Relaxed structures: W2Re2Se5Te3

In W2Re2Se5Te3, every W atom was replaced by V or Pt. Each began in the structure of W2Re2Se5Te3, and the atoms and the lattice relaxed within its symmetry.

Pt2Re2Se5Te3 (P3m1), spin-polarized, unstable to distortion according to a learned potential, relaxed in rev-vdW-DF2 (VASP):
{"group": "P3m1", "cell": {"a": 3.554, "c": 24.745}, "sites": [["Pt", "1a", 0, 0, 0.3852], ["Pt", "1c", "2/3", "1/3", 0.6096], ["Re", "1a", 0, 0, 0.8707], ["Re", "1c", "2/3", "1/3", 0.1309], ["Se", "1a", 0, 0, 0.5474], ["Se", "1c", "2/3", "1/3", 0.3221], ["Se", "1c", "2/3", "1/3", 0.4474], ["Se", "1c", "2/3", "1/3", 0.8089], ["Se", "1c", "2/3", "1/3", 0.9317], ["Te", "1a", 0, 0, 0.0609], ["Te", "1a", 0, 0, 0.2029], ["Te", "1a", 0, 0, 0.6823]]}
